Relaxed structures from a DFT study of interstitial Ti in Si3N4 (P31c)

They can include metastable forms and reference structures, such as a clean host or a free molecule. Learned potentials proposed many of the starting structures, and made any amorphous part.

A periodic cell (N48Si36Ti, charge +4), relaxed in r2SCAN:
85
Lattice="3.8763 -6.7139 5.6197 -7.7525 0 5.6197 -3.8763 -6.7139 -5.6197" pbc="T T T"
N -3.862 -6.728 -3.971
N -2.468 -8.865 -2.553
N -6.324 -6.703 -2.594
N -2.592 -4.638 -2.603
N -1.654 -11.112 -1.294
N -4.994 -9.349 -1.289
N -8.793 -6.366 -1.286
N -1.044 -6.448 -1.297
N -5.55 -4.402 -1.285
N -1.169 -2.61 -1.285
Si -3.539 -8.414 -1.15
N -3.87 -6.732 -1.172
Si -5.496 -6.13 -1.185
Si -2.581 -5.593 -1.16
Si -6.197 -9.621 -0.067
Si -7.954 -7.274 -0.068
Si -1.4 -10.023 0.021
Si -0.228 -7.211 0.021
Si -5.229 -3.275 -0.001
Si -2.307 -2.892 -0.002
N -2.631 -8.841 0.234
N -6.336 -6.724 0.202
N -2.658 -4.59 0.218
N -1.127 -10.776 1.54
N -1.018 -7.07 1.539
N -5.048 -4.115 1.527
N -1.665 -2.317 1.525
N -5.774 -9.025 1.597
Si -10.342 -7.866 1.607
Si -5.519 -7.261 1.608
N -8.684 -7.208 1.599
N -3.897 -6.726 1.648
Si -3.572 -5.01 1.634
Si -1.634 -0.59 1.636
Si 0.32 -11.734 1.658
Si -2.571 -7.845 1.658
N -3.862 -11.207 2.464
N -7.748 -4.453 2.462
N -0.027 -4.485 2.461
Si -4.081 -12.901 2.792
Si -2.29 -10.54 2.821
Si -5.144 -10.164 2.812
Si -0.233 -6.181 2.821
Si -8.014 -6.083 2.809
Si 1.518 -3.904 2.811
Si -6.171 -3.796 2.792
Si -9.114 -3.426 2.819
Si -1.384 -3.45 2.791
Ti -7.771 -8.944 3.014
N -2.719 -8.867 3.019
N 1.431 -6.641 3.017
N -2.646 -4.607 3.025
N -6.544 -2.125 3.026
N -6.598 -11.143 3.068
N -6.441 -6.86 3.066
N -5.059 -9.304 4.324
N -1.037 -6.422 4.336
N -5.599 -4.436 4.332
N -3.895 -6.716 4.449
Si -2.562 -5.608 4.435
Si -7.454 -1.697 4.435
Si -6.455 -12.288 4.469
Si -3.553 -8.403 4.462
Si -5.518 -6.163 4.469
Si 2.251 -6.155 4.462
N -7.756 -8.954 5.104
N -3.878 -2.242 5.213
N -0.002 -8.954 5.324
Si -6.131 -9.632 5.636
Si -0.223 -7.267 5.619
Si -5.233 -3.255 5.552
N -2.645 -8.835 5.84
N 1.422 -6.724 5.84
N -2.658 -4.583 5.823
N -6.518 -2.128 5.822
N -6.541 -11.288 5.854
N -6.342 -6.735 5.854
N -1.043 -7 7.146
N -5.616 -9.018 7.156
Si -3.527 -5.024 7.23
N -4.928 -3.917 7.219
Si -2.554 -7.834 7.256
Si -5.51 -7.286 7.278
N -3.879 -6.696 7.268
N -3.87 -6.702 10.069

A periodic cell (N48Si36Ti, charge +2, atomic moments summing to 1.7 μB), relaxed in r2SCAN:
85
Lattice="3.8763 -6.7139 5.6197 -7.7525 0 5.6197 -3.8763 -6.7139 -5.6197" pbc="T T T"
N -3.882 -6.713 -3.974
N -2.581 -8.866 -2.58
N -6.326 -6.713 -2.585
N -2.619 -4.615 -2.598
N -1.714 -11.13 -1.271
N -5.021 -9.342 -1.285
N -8.787 -6.39 -1.283
N -1.03 -6.383 -1.27
N -5.552 -4.403 -1.284
N -1.169 -2.609 -1.284
Si -3.55 -8.414 -1.165
N -3.87 -6.722 -1.17
Si -5.497 -6.133 -1.178
Si -2.57 -5.583 -1.16
Si -1.369 -10 -0.006
Si -6.168 -9.626 -0.02
Si -7.966 -7.243 -0.02
Si -0.225 -7.247 -0.006
Si -5.225 -3.277 0
Si -2.307 -2.888 -0.001
N -2.634 -8.835 0.219
N -6.329 -6.725 0.213
N -2.671 -4.577 0.222
N -1.133 -10.774 1.531
N -1.013 -7.067 1.531
N -5.046 -4.105 1.533
N -1.676 -2.318 1.53
Si 0.316 -11.722 1.646
N -5.646 -9.028 1.578
Si -10.35 -7.846 1.626
Si -2.558 -7.847 1.645
Si -5.496 -7.261 1.625
N -8.744 -7.093 1.578
N -3.873 -6.715 1.645
Si -3.568 -5.006 1.639
Si -1.638 -0.589 1.64
N -3.848 -11.212 2.475
N -0.035 -4.496 2.473
N -7.753 -4.442 2.475
Ti -7.753 -8.956 2.693
Si -4.08 -12.898 2.801
Si -2.283 -10.534 2.812
Si -5.151 -10.175 2.825
Si -0.23 -6.19 2.811
Si -7.999 -6.089 2.825
Si 1.514 -3.886 2.824
Si -6.177 -3.8 2.801
Si -1.378 -3.451 2.799
Si -9.123 -3.426 2.811
N -6.543 -11.233 3.04
N -2.687 -8.858 3.023
N -6.388 -6.766 3.04
N 1.423 -6.677 3.023
N -2.652 -4.598 3.034
N -6.535 -2.123 3.034
N -5.015 -9.35 4.35
N -1.037 -6.42 4.337
N -5.582 -4.416 4.337
Si -2.565 -5.606 4.442
Si -7.451 -1.696 4.441
Si -6.451 -12.296 4.455
Si -3.551 -8.417 4.46
N -3.888 -6.721 4.45
Si -5.514 -6.153 4.455
Si 2.237 -6.149 4.46
N -7.755 -8.954 5.146
N -0.003 -8.953 5.318
N -3.878 -2.24 5.375
Si -6.166 -9.616 5.613
Si -0.227 -7.268 5.62
Si -5.254 -3.278 5.599
N -6.544 -11.294 5.84
N -2.629 -8.831 5.841
N -6.336 -6.736 5.84
N 1.418 -6.739 5.842
N -2.662 -4.589 5.832
N -6.521 -2.12 5.832
N -5.615 -9.024 7.15
N -1.037 -7.008 7.151
Si -3.541 -5.042 7.245
N -4.996 -4.029 7.197
Si -2.554 -7.84 7.259
Si -5.518 -7.295 7.265
N -3.882 -6.721 7.265
N -3.879 -6.707 10.07

A periodic cell (N48Si36Ti), relaxed in r2SCAN:
85
Lattice="3.8763 -6.7139 5.6197 -7.7525 0 5.6197 -3.8763 -6.7139 -5.6197" pbc="T T T"
N -3.868 -6.734 -3.977
N -2.618 -8.863 -2.575
N -6.315 -6.703 -2.596
N -2.635 -4.605 -2.594
N -5.046 -9.341 -1.275
N -8.775 -6.411 -1.274
N -1.028 -6.368 -1.251
N -5.54 -4.388 -1.289
N -1.187 -2.606 -1.288
N -1.73 -11.137 -1.247
Si -3.569 -8.421 -1.165
N -3.867 -6.719 -1.174
Si -5.486 -6.121 -1.188
Si -2.567 -5.584 -1.163
Si -1.36 -9.993 -0.004
Si -6.174 -9.654 0.038
Si -0.223 -7.258 -0.005
Si -7.94 -7.235 0.037
Si -5.226 -3.272 0.004
Si -2.31 -2.892 0.004
N -2.634 -8.831 0.219
N -6.311 -6.688 0.195
N -2.686 -4.576 0.219
N -1.142 -10.793 1.532
N -5.507 -9.047 1.542
N -8.797 -6.959 1.54
N -1.024 -7.048 1.531
N -5.046 -4.089 1.539
N -1.69 -2.328 1.538
Si 0.316 -11.745 1.641
Si -10.284 -7.875 1.62
Si -2.577 -7.834 1.64
Si -5.552 -7.302 1.62
N -3.897 -6.715 1.642
Si -3.581 -5.019 1.638
Si -1.619 -0.594 1.639
Ti -7.76 -8.958 2.345
N -3.856 -11.204 2.51
N -7.755 -4.452 2.51
N -0.026 -4.492 2.51
Si -4.079 -12.89 2.817
Si -2.29 -10.528 2.809
Si -5.191 -10.159 2.835
Si -0.221 -6.187 2.809
Si -7.993 -6.129 2.833
Si 1.547 -3.862 2.836
Si -6.183 -3.801 2.817
Si -1.375 -3.455 2.817
Si -9.123 -3.434 2.809
N -6.531 -11.265 3.045
N -2.67 -8.847 3.026
N -6.365 -6.735 3.044
N 1.423 -6.698 3.026
N -2.65 -4.613 3.024
N -6.549 -2.118 3.024
N -1.03 -6.439 4.332
N -5.568 -4.393 4.344
N -5 -9.359 4.371
N -3.886 -6.725 4.446
Si -2.559 -5.622 4.432
Si -7.467 -1.693 4.431
Si -6.436 -12.309 4.456
Si -3.552 -8.418 4.457
Si -5.51 -6.132 4.456
Si 2.237 -6.148 4.457
N -7.755 -8.954 5.21
N -0.002 -8.954 5.321
N -3.88 -2.241 5.455
Si -6.176 -9.611 5.614
Si -0.222 -7.27 5.625
Si -5.277 -3.261 5.659
N -6.546 -11.295 5.84
N -2.619 -8.818 5.839
N 1.424 -6.753 5.84
N -6.332 -6.737 5.839
N -2.636 -4.625 5.815
N -6.565 -2.123 5.815
N -5.593 -9.022 7.15
N -1.02 -7.016 7.159
Si -3.55 -4.971 7.239
N -5.088 -4.146 7.16
Si -2.557 -7.821 7.259
Si -5.497 -7.284 7.261
N -3.868 -6.699 7.262
N -3.883 -6.706 10.067

A periodic cell (N48Si36Ti, charge -2), relaxed in r2SCAN:
85
Lattice="3.8763 -6.7139 5.6197 -7.7525 0 5.6197 -3.8763 -6.7139 -5.6197" pbc="T T T"
N -3.946 -6.833 -3.965
Si -3.305 -5.214 -4.025
N -2.58 -8.868 -2.576
N -6.34 -6.741 -2.575
N -2.711 -4.507 -2.528
N -1.7 -11.141 -1.264
N -4.997 -9.352 -1.289
N -5.541 -4.406 -1.289
N -1.207 -2.596 -1.293
Si -3.511 -8.419 -1.175
N -3.852 -6.726 -1.172
N -8.767 -6.428 -1.204
N -1.038 -6.315 -1.221
Si -5.484 -6.146 -1.192
Si -2.567 -5.559 -1.168
Si -1.284 -10.029 0.023
Si -6.159 -9.621 -0.02
Si -0.231 -7.199 -0.017
Si -5.233 -3.304 0.007
Si -2.331 -2.901 -0.007
N -2.606 -8.859 0.224
N -6.292 -6.67 0.195
N -2.701 -4.576 0.238
Si -8.006 -7.218 0.337
N -1.071 -10.843 1.528
N -5.554 -9.047 1.539
N -1.011 -7.047 1.547
N -9.433 -6.24 1.452
N -1.744 -2.353 1.54
Si -2.558 -7.855 1.633
Si -10.174 -7.831 1.588
Si -5.56 -7.262 1.63
N -3.872 -6.734 1.646
N -5.047 -4.102 1.555
Si -3.58 -5.032 1.651
Si -1.655 -0.616 1.655
Ti -7.77 -8.78 2.367
N -3.823 -11.235 2.507
N -7.761 -4.527 2.538
N -0.002 -4.496 2.494
Si -8.101 -6.337 2.699
Si -2.223 -10.566 2.773
Si -5.15 -10.194 2.799
Si -0.212 -6.187 2.818
Si -6.218 -3.87 2.833
Si 1.562 -3.846 2.837
Si -9.114 -3.477 2.817
Si -1.359 -3.459 2.802
Si -4.093 -12.924 2.887
N -6.473 -11.321 2.991
N -2.652 -8.873 3.017
N 1.431 -6.705 3.036
N -2.628 -4.624 3.032
N -6.575 -2.163 3.018
N -6.278 -6.717 3.082
N -5.011 -9.347 4.325
Si -6.411 -12.322 4.444
Si -3.542 -8.431 4.439
N -1.016 -6.42 4.352
Si -2.548 -5.613 4.449
N -5.528 -4.397 4.362
Si -7.471 -1.715 4.439
N -3.849 -6.731 4.481
Si 2.251 -6.153 4.475
Si -5.486 -6.131 4.466
N -7.76 -8.883 5.182
N -0.025 -8.959 5.322
N -3.84 -2.24 5.374
Si -6.201 -9.573 5.575
Si -0.23 -7.278 5.643
Si -5.24 -3.224 5.629
N -6.695 -11.194 5.684
N -2.631 -8.845 5.835
N 1.405 -6.761 5.841
N -2.636 -4.601 5.828
N -6.588 -2.173 5.803
N -6.32 -6.716 5.86
N -5.581 -9.044 7.13
N -1.031 -7.041 7.184
Si -3.536 -5.031 7.24
N -5.011 -4.076 7.182
Si -2.562 -7.863 7.268
Si -5.509 -7.314 7.266
N -3.876 -6.728 7.263
N -3.873 -6.719 10.057

A periodic cell (N48Si36Ti, charge -4), relaxed in r2SCAN:
85
Lattice="3.8763 -6.7139 5.6197 -7.7525 0 5.6197 -3.8763 -6.7139 -5.6197" pbc="T T T"
N -3.862 -6.726 -3.925
N -2.709 -8.817 -2.675
N -6.278 -6.675 -2.611
N -2.689 -4.618 -2.46
N -8.678 -6.509 -1.38
N -2.156 -10.986 -1.299
N -5 -9.355 -1.28
Si -3.492 -8.449 -1.169
N -0.993 -6.441 -1.207
Si -5.482 -6.148 -1.177
N -5.615 -4.406 -1.203
N -1.108 -2.731 -1.246
N -3.862 -6.743 -1.114
Si -2.547 -5.615 -1.119
N -0.263 -11.606 -0.216
Si -7.979 -7.342 -0.064
Si -1.22 -10.144 -0.006
Si -6.128 -9.625 0.009
Si -0.153 -7.357 0.043
Si -5.212 -3.26 0.013
Si -2.274 -2.919 0
N -2.535 -8.8 0.2
N -6.324 -6.751 0.223
N -2.649 -4.6 0.282
Ti -8.608 -5.025 0.356
Si 0.461 -11.697 1.433
N -5.539 -9.038 1.539
N -5.029 -4.113 1.537
N -1.721 -2.297 1.536
Si -2.497 -7.861 1.628
Si -10.307 -7.775 1.583
Si -5.48 -7.315 1.649
N -8.681 -7.119 1.607
N -0.969 -7.043 1.565
Si -1.583 -0.552 1.626
N -1.096 -10.667 1.705
N -3.848 -6.728 1.668
Si -3.554 -5.031 1.67
N -0.078 -4.46 2.319
N -3.852 -11.16 2.532
N -7.78 -4.529 2.484
Si -4.051 -12.864 2.777
Si -2.267 -10.493 2.85
Si -0.155 -6.128 2.795
Si -6.192 -3.851 2.793
Si 1.471 -3.792 2.753
Si -9.206 -3.485 2.801
Si -1.361 -3.424 2.786
Si -5.238 -10.166 2.879
Si -7.957 -6.234 2.888
N -6.52 -11.3 2.99
N -6.287 -6.691 3.044
N -6.502 -2.184 2.977
N -2.632 -8.804 3.053
N 1.476 -6.571 3.057
N -2.65 -4.57 3.054
N -4.989 -9.225 4.319
N -0.984 -6.372 4.327
N -5.583 -4.411 4.336
Si -3.536 -8.369 4.441
Si -7.433 -1.737 4.389
N -3.837 -6.669 4.456
Si -5.481 -6.146 4.485
Si -2.518 -5.574 4.455
Si -6.573 -12.213 4.61
Si 2.405 -5.916 4.572
N -7.638 -9.007 5.343
N 0.028 -8.961 5.299
N -3.835 -2.306 5.296
Si -0.15 -7.246 5.59
Si -5.222 -3.285 5.613
Si -6.034 -9.773 5.736
N -2.592 -8.792 5.828
N 1.461 -6.72 5.837
N -2.629 -4.58 5.836
N -6.457 -2.093 5.788
N -6.293 -6.713 5.87
N -0.98 -7.011 7.11
N -5.053 -4.095 7.137
N -3.83 -6.685 7.199
N -5.527 -8.925 7.275
Si -2.526 -7.808 7.262
Si -5.468 -7.235 7.335
Si -3.547 -4.994 7.261
N -3.868 -6.851 9.859

A periodic cell (N48Si36Ti, charge -4, atomic moments summing to 1.4 μB), relaxed in r2SCAN:
85
Lattice="3.8763 -6.7139 5.6197 -7.7525 0 5.6197 -3.8763 -6.7139 -5.6197" pbc="T T T"
N -3.871 -6.74 -3.924
N -2.685 -8.811 -2.685
N -6.282 -6.681 -2.594
N -2.714 -4.586 -2.445
N -2.186 -10.98 -1.3
N -4.98 -9.362 -1.291
N -8.643 -6.514 -1.269
N -1.121 -2.715 -1.253
Si -3.477 -8.447 -1.18
N -0.995 -6.449 -1.239
Si -5.459 -6.148 -1.174
N -5.588 -4.412 -1.197
N -3.844 -6.742 -1.121
Si -2.544 -5.604 -1.128
N -0.313 -11.603 -0.216
Si -7.878 -7.407 -0.06
Si -1.237 -10.137 -0.002
Si -6.091 -9.651 0.002
Si -0.156 -7.357 0.029
Si -5.218 -3.259 0.015
Si -2.281 -2.917 -0.001
N -2.534 -8.797 0.2
N -6.267 -6.793 0.222
N -2.641 -4.602 0.285
Ti -8.733 -5.078 0.464
Si 0.45 -11.708 1.429
N -5.518 -9.056 1.528
N -8.651 -7.145 1.54
N -5.035 -4.118 1.538
N -1.724 -2.298 1.534
Si -2.486 -7.863 1.63
Si -10.305 -7.779 1.562
N -0.966 -7.039 1.555
Si -1.594 -0.555 1.635
N -1.104 -10.662 1.709
Si -5.45 -7.335 1.66
N -3.831 -6.73 1.677
Si -3.551 -5.03 1.672
N -0.073 -4.462 2.305
N -7.8 -4.529 2.477
N -3.856 -11.164 2.589
Si 1.474 -3.791 2.746
Si -0.155 -6.129 2.794
Si -6.203 -3.859 2.789
Si -9.228 -3.468 2.797
Si -1.355 -3.428 2.776
Si -4.063 -12.869 2.853
Si -2.261 -10.496 2.869
Si -5.232 -10.148 2.893
Si -7.951 -6.241 2.863
N -6.516 -11.297 2.997
N -6.286 -6.678 3.022
N -6.514 -2.19 2.975
N -2.619 -8.803 3.058
N 1.473 -6.58 3.054
N -2.644 -4.567 3.056
N -5.052 -9.066 4.237
N -0.98 -6.377 4.332
N -5.596 -4.417 4.329
Si -3.542 -8.345 4.426
Si -7.437 -1.735 4.387
N -3.83 -6.647 4.461
Si -5.482 -6.152 4.473
Si -2.507 -5.571 4.457
Si -6.643 -12.168 4.606
Si 2.374 -5.917 4.571
N -7.648 -9.006 5.331
N 0.02 -8.955 5.32
N -3.805 -2.354 5.27
Si -0.163 -7.241 5.62
Si -5.222 -3.296 5.602
Si -6.005 -9.731 5.663
N -2.603 -8.787 5.821
N 1.449 -6.718 5.849
N -6.458 -2.108 5.778
N -6.299 -6.708 5.861
N -2.592 -4.598 5.851
N -5.042 -4.097 7.131
N -5.516 -8.922 7.246
N -0.986 -7.011 7.159
N -3.834 -6.682 7.202
Si -2.537 -7.813 7.264
Si -5.472 -7.232 7.325
Si -3.538 -4.995 7.259
N -3.875 -6.844 9.867

A periodic cell (N48Si36Ti, charge -3, atomic moments summing to 0.8 μB), relaxed in r2SCAN:
85
Lattice="3.8763 -6.7139 5.6197 -7.7525 0 5.6197 -3.8763 -6.7139 -5.6197" pbc="T T T"
N -3.851 -6.726 -3.943
N -2.676 -8.816 -2.67
N -6.272 -6.687 -2.596
N -2.684 -4.604 -2.488
N -2.177 -10.992 -1.296
N -4.988 -9.361 -1.283
N -8.648 -6.489 -1.286
N -1.11 -2.714 -1.251
Si -3.486 -8.448 -1.172
N -0.995 -6.431 -1.246
Si -5.463 -6.148 -1.174
N -5.6 -4.409 -1.196
N -3.848 -6.74 -1.127
Si -2.548 -5.602 -1.14
N -0.289 -11.593 -0.211
Si -7.903 -7.39 -0.062
Si -1.258 -10.137 -0.005
Si -6.101 -9.651 0.01
Si -0.174 -7.329 0.031
Si -5.2 -3.26 0.018
Si -2.272 -2.912 0.005
N -2.549 -8.804 0.208
N -6.292 -6.768 0.226
Ti -8.65 -4.965 0.34
N -2.646 -4.598 0.268
Si 0.434 -11.688 1.441
N -5.521 -9.048 1.541
N -8.706 -7.046 1.509
N -5.024 -4.115 1.539
N -1.708 -2.299 1.537
Si -2.499 -7.863 1.634
Si -10.31 -7.796 1.582
N -0.976 -7.039 1.559
Si -1.58 -0.555 1.632
N -1.099 -10.657 1.708
Si -5.459 -7.323 1.654
N -3.84 -6.728 1.67
Si -3.546 -5.031 1.664
N -0.073 -4.467 2.316
N -7.783 -4.514 2.449
N -3.848 -11.178 2.561
Si -4.049 -12.879 2.828
Si -0.158 -6.135 2.801
Si -6.184 -3.849 2.79
Si 1.473 -3.801 2.751
Si -9.201 -3.463 2.81
Si -1.357 -3.434 2.785
Si -2.265 -10.498 2.865
Si -5.223 -10.169 2.871
Si -7.953 -6.221 2.855
N -6.515 -11.297 2.989
N -6.297 -6.705 3.034
N -6.501 -2.184 2.988
N -2.642 -8.812 3.059
N 1.476 -6.589 3.059
N -2.647 -4.577 3.053
N -4.988 -9.248 4.339
N -0.986 -6.385 4.336
N -5.592 -4.419 4.331
Si -7.424 -1.734 4.397
Si -3.533 -8.373 4.453
N -3.846 -6.677 4.458
Si -5.489 -6.151 4.478
Si -2.518 -5.586 4.453
Si -6.632 -12.164 4.581
Si 2.383 -5.922 4.577
N -7.684 -8.984 5.318
N 0.031 -8.954 5.312
N -3.816 -2.339 5.298
Si -0.155 -7.242 5.614
Si -5.223 -3.302 5.613
Si -6.114 -9.698 5.703
N -2.596 -8.805 5.84
N -2.61 -4.601 5.843
N -6.456 -2.111 5.792
N -6.303 -6.717 5.862
N 1.458 -6.719 5.851
N -5.046 -4.107 7.138
N -5.521 -8.935 7.242
N -0.98 -7.018 7.152
N -3.832 -6.692 7.206
Si -2.527 -7.815 7.271
Si -5.472 -7.233 7.327
Si -3.544 -5.003 7.256
N -3.858 -6.84 9.88

A periodic cell (N48Si36Ti, charge -1, atomic moments summing to 0.8 μB), relaxed in r2SCAN:
85
Lattice="3.8763 -6.7139 5.6197 -7.7525 0 5.6197 -3.8763 -6.7139 -5.6197" pbc="T T T"
N -3.832 -6.732 -4.001
N -3.321 -8.879 -2.617
N -6.306 -6.696 -2.594
N -2.627 -4.616 -2.606
N -8.778 -6.416 -1.288
N -1.032 -6.389 -1.272
N -5.573 -4.385 -1.28
N -1.192 -2.602 -1.309
N -1.751 -11.138 -1.217
N -5.161 -9.328 -1.159
Si -5.52 -6.108 -1.166
Si -2.577 -5.584 -1.165
Si -3.724 -8.386 -1.072
N -3.91 -6.669 -1.094
Si -1.373 -9.989 -0.021
Si -0.214 -7.26 -0.011
Si -7.983 -7.236 0.037
Si -5.206 -3.275 -0.003
Si -2.303 -2.877 0.003
Si -6.229 -9.667 0.081
N -2.633 -8.794 0.208
N -6.341 -6.71 0.224
N -2.663 -4.563 0.204
N -1.127 -10.773 1.536
N -0.997 -7.033 1.527
N -5.012 -4.084 1.54
N -1.728 -2.307 1.522
Si 0.324 -11.765 1.622
N -5.559 -9.023 1.585
Si -2.541 -7.814 1.644
Si -5.501 -7.266 1.638
N -8.785 -6.972 1.563
Si -1.58 -0.589 1.631
Si -10.259 -8.038 1.712
N -3.862 -6.687 1.668
Si -3.504 -4.974 1.665
Ti -7.913 -9.044 2.352
N -3.855 -11.207 2.498
N 0.106 -4.477 2.49
N -7.744 -4.436 2.495
Si -4.067 -12.902 2.801
Si -2.283 -10.525 2.801
Si -5.186 -10.17 2.832
Si -7.99 -6.097 2.821
Si -0.17 -6.13 2.794
Si -6.161 -3.806 2.813
Si 1.708 -3.61 2.837
Si -9.129 -3.435 2.803
Si -1.144 -3.326 2.831
N -6.533 -11.281 3.014
N -2.668 -8.844 3.017
N -6.36 -6.718 3.038
N 1.436 -6.746 3.035
N -2.528 -4.572 3.009
N -6.522 -2.131 3.027
N -0.997 -6.422 4.322
N -5.556 -4.401 4.329
Si -6.449 -12.313 4.443
N -5.005 -9.349 4.358
N -3.853 -6.704 4.442
Si 2.229 -6.128 4.445
Si -2.508 -5.578 4.407
Si -7.471 -1.693 4.421
Si -3.542 -8.407 4.452
Si -5.487 -6.13 4.456
N -7.751 -8.954 5.209
N 0 -8.952 5.286
N -3.927 -2.252 5.525
Si -6.177 -9.613 5.609
Si -0.197 -7.267 5.604
Si -5.318 -3.302 5.688
N -6.529 -11.296 5.823
N -2.615 -8.842 5.829
N -6.314 -6.762 5.822
N 1.437 -6.749 5.841
N -2.603 -4.643 5.846
N -6.597 -2.151 5.795
N -5.594 -9.038 7.14
N -1.01 -7.032 7.146
N -5.034 -4.309 7.068
Si -3.543 -5.1 7.211
Si -2.529 -7.866 7.252
Si -5.502 -7.304 7.265
N -3.851 -6.786 7.257
N -3.885 -6.705 10.042

A periodic cell (N48Si36Ti, charge +1, atomic moments summing to 0.8 μB), relaxed in r2SCAN:
85
Lattice="3.8763 -6.7139 5.6197 -7.7525 0 5.6197 -3.8763 -6.7139 -5.6197" pbc="T T T"
N -3.891 -6.708 -3.979
N -2.616 -8.855 -2.59
N -6.325 -6.717 -2.583
N -2.634 -4.605 -2.592
N -1.723 -11.13 -1.262
N -5.038 -9.334 -1.278
N -8.782 -6.408 -1.28
N -5.548 -4.397 -1.284
N -1.172 -2.612 -1.283
Si -3.56 -8.412 -1.167
N -3.873 -6.716 -1.171
N -1.035 -6.369 -1.247
Si -5.497 -6.129 -1.177
Si -2.572 -5.578 -1.157
Si -1.36 -9.991 -0.011
Si -6.158 -9.648 0.021
Si -0.224 -7.258 -0.006
Si -7.961 -7.239 0.013
Si -5.225 -3.274 0.001
Si -2.308 -2.888 0.002
N -2.631 -8.828 0.214
N -6.324 -6.714 0.211
N -2.681 -4.571 0.224
N -1.139 -10.776 1.529
N -1.015 -7.057 1.533
N -5.049 -4.098 1.534
N -1.681 -2.319 1.535
Si 0.312 -11.72 1.643
N -5.535 -9.042 1.553
Si -10.351 -7.839 1.624
Si -2.563 -7.839 1.641
Si -5.51 -7.286 1.625
N -8.785 -7.034 1.56
N -3.877 -6.71 1.643
Si -3.575 -5.008 1.641
Si -1.641 -0.588 1.64
N -3.841 -11.217 2.493
Ti -7.71 -8.95 2.451
N -7.761 -4.466 2.492
N -0.032 -4.491 2.497
Si -4.08 -12.9 2.81
Si -2.282 -10.53 2.811
Si -5.152 -10.178 2.828
Si -0.226 -6.186 2.811
Si -8.004 -6.132 2.842
Si 1.53 -3.865 2.827
Si -6.191 -3.81 2.8
Si -9.121 -3.435 2.81
Si -1.377 -3.45 2.812
N -6.523 -11.251 3.043
N -2.68 -8.854 3.023
N -6.375 -6.76 3.036
N 1.423 -6.688 3.025
N -2.656 -4.598 3.033
N -6.546 -2.128 3.027
N -1.037 -6.429 4.334
N -5.579 -4.411 4.332
N -5.008 -9.356 4.357
N -3.887 -6.724 4.447
Si -2.564 -5.612 4.436
Si -7.455 -1.696 4.439
Si -6.442 -12.303 4.456
Si -3.553 -8.418 4.457
Si -5.514 -6.153 4.45
Si 2.236 -6.145 4.458
N -7.752 -8.954 5.182
N -0.002 -8.952 5.318
N -3.877 -2.247 5.469
Si -6.173 -9.612 5.613
Si -0.228 -7.268 5.62
Si -5.27 -3.289 5.616
N -6.541 -11.295 5.841
N -2.626 -8.823 5.839
N -6.333 -6.737 5.839
N 1.416 -6.742 5.841
N -2.647 -4.61 5.826
N -6.532 -2.12 5.829
N -5.596 -9.024 7.15
N -1.029 -7.016 7.155
Si -3.544 -4.995 7.247
N -5.051 -4.085 7.174
Si -2.56 -7.828 7.259
Si -5.506 -7.289 7.264
N -3.875 -6.702 7.267
N -3.881 -6.707 10.072

A periodic cell (N48Si36Ti, charge +1, atomic moments summing to 2.3 μB), relaxed in r2SCAN:
85
Lattice="3.8763 -6.7139 5.6197 -7.7525 0 5.6197 -3.8763 -6.7139 -5.6197" pbc="T T T"
N -3.879 -6.716 -3.975
N -2.628 -8.854 -2.581
N -6.327 -6.697 -2.593
N -2.627 -4.611 -2.593
N -1.713 -11.127 -1.263
N -5.023 -9.343 -1.286
N -8.784 -6.391 -1.284
N -1.028 -6.385 -1.261
N -5.561 -4.399 -1.279
N -1.166 -2.619 -1.28
Si -3.562 -8.414 -1.164
N -3.876 -6.716 -1.166
Si -5.503 -6.131 -1.176
Si -2.568 -5.587 -1.16
Si -1.369 -9.998 0.009
Si -6.191 -9.616 -0.032
Si -7.964 -7.268 -0.03
Si -0.223 -7.25 0.009
Si -5.226 -3.275 0.002
Si -2.307 -2.89 0.001
N -2.636 -8.831 0.223
N -6.33 -6.73 0.209
N -2.675 -4.577 0.22
N -1.149 -10.793 1.541
N -5.632 -9.03 1.544
N -8.751 -7.077 1.547
N -1.022 -7.042 1.54
N -5.043 -4.101 1.534
N -1.681 -2.319 1.532
Si 0.312 -11.727 1.647
Si -10.332 -7.848 1.627
Si -2.562 -7.84 1.646
Si -5.509 -7.276 1.625
N -3.88 -6.716 1.644
Si -3.568 -5.01 1.641
Si -1.634 -0.588 1.641
N -3.869 -11.197 2.485
N -7.755 -4.469 2.485
N -0.011 -4.486 2.483
Ti -7.754 -8.955 2.71
Si -4.089 -12.885 2.803
Si -2.3 -10.534 2.815
Si -5.196 -10.16 2.819
Si -0.223 -6.175 2.814
Si -7.99 -6.136 2.821
Si 1.549 -3.854 2.82
Si -6.184 -3.814 2.804
Si -1.363 -3.45 2.802
Si -9.113 -3.44 2.814
N -6.536 -11.27 3.042
N -2.68 -8.852 3.027
N -6.358 -6.741 3.042
N 1.424 -6.688 3.027
N -2.638 -4.606 3.026
N -6.547 -2.132 3.027
N -1.028 -6.415 4.342
N -5.581 -4.414 4.335
N -5.018 -9.35 4.357
Si -2.56 -5.603 4.443
Si -7.449 -1.701 4.444
Si -6.444 -12.306 4.456
Si -3.556 -8.417 4.46
N -3.88 -6.72 4.454
Si -5.507 -6.144 4.457
Si 2.24 -6.145 4.459
N -7.756 -8.954 5.244
N -3.878 -2.24 5.231
N -0.001 -8.953 5.314
Si -6.169 -9.616 5.629
Si -0.224 -7.268 5.623
Si -5.233 -3.265 5.588
N -6.544 -11.298 5.843
N -2.627 -8.828 5.841
N -6.33 -6.736 5.844
N 1.42 -6.742 5.841
N -2.667 -4.586 5.827
N -6.515 -2.118 5.828
N -5.588 -9.028 7.159
N -1.033 -7.012 7.152
Si -3.548 -5.024 7.245
N -5.008 -4.042 7.165
Si -2.556 -7.837 7.261
Si -5.51 -7.297 7.268
N -3.878 -6.715 7.264
N -3.88 -6.714 10.073
